Relaxed structures: HfFeRhAl

The outermost plane of Al on both faces of a (110) film of HfFeRhAl was replaced by Ga, In or Tl. The film has 16 atoms in its cell. They relaxed, at the in-plane lattice that an earlier step gave it.

A (110) film of HfFeRhAl, about 9 Å thick, spin-polarized, relaxed in PBEsol:
16
Lattice="6.0934 0 0 0 4.3087 0 0 0 19.4631" pbc="T T F"
Hf 3.046 2.154 6.443
Al 6.083 2.154 6.454
Rh 1.437 0 6.574
Fe 4.663 0 6.597
Al 3.027 0 8.615
Fe 1.563 2.154 8.595
Rh 4.55 2.154 8.632
Hf 0.005 0 8.687
Rh 1.503 0 10.831
Hf 3.052 2.154 10.776
Al 6.074 2.154 10.848
Fe 4.61 0 10.868
Fe 1.616 2.154 12.866
Rh 4.484 2.154 12.889
Al 3.036 0 13.009
Hf 6.093 0 13.02

A (110) film of HfFeRhAl, about 9 Å thick, with Ga for the outermost Al, spin-polarized, relaxed in PBEsol:
16
Lattice="6.0934 0 0 0 4.3087 0 0 0 19.5781" pbc="T T F"
Hf 3.041 2.154 6.504
Ga 6.066 2.154 6.466
Rh 1.441 0 6.639
Fe 4.679 0 6.658
Hf 0.005 0 8.746
Al 3.029 0 8.673
Fe 1.568 2.154 8.653
Rh 4.545 2.154 8.697
Hf 3.051 2.154 10.833
Rh 1.498 0 10.881
Fe 4.615 0 10.926
Al 6.075 2.154 10.905
Fe 1.633 2.154 12.921
Rh 4.487 2.154 12.939
Ga 3.019 0 13.112
Hf 6.088 0 13.074

A (110) film of HfFeRhAl, about 9 Å thick, with In for the outermost Al, spin-polarized, relaxed in PBEsol:
16
Lattice="6.0934 0 0 0 4.3087 0 0 0 19.5781" pbc="T T F"
In 6.043 2.154 6.141
Hf 3.034 2.154 6.516
Rh 1.513 0 6.657
Fe 4.593 0 6.687
Hf 0.015 0 8.733
Al 3.041 0 8.717
Fe 1.58 2.154 8.673
Rh 4.555 2.154 8.696
Hf 3.062 2.154 10.845
Rh 1.508 0 10.882
Fe 4.626 0 10.905
Al 6.087 2.154 10.861
Fe 1.546 2.154 12.891
Rh 4.559 2.154 12.921
Hf 6.081 0 13.062
In 2.997 0 13.438

A (110) film of HfFeRhAl, about 9 Å thick, with Tl for the outermost Al, spin-polarized, relaxed in PBEsol:
16
Lattice="6.0934 0 0 0 4.3087 0 0 0 19.5781" pbc="T T F"
Tl 6.023 2.154 5.97
Hf 3.025 2.154 6.52
Rh 1.514 0 6.665
Fe 4.602 0 6.694
Hf 0.018 0 8.741
Al 3.046 0 8.718
Fe 1.587 2.154 8.676
Rh 4.559 2.154 8.692
Hf 3.065 2.154 10.837
Rh 1.512 0 10.886
Fe 4.634 0 10.902
Al 6.092 2.154 10.86
Fe 1.555 2.154 12.884
Rh 4.561 2.154 12.913
Hf 6.072 0 13.058
Tl 2.976 0 13.608
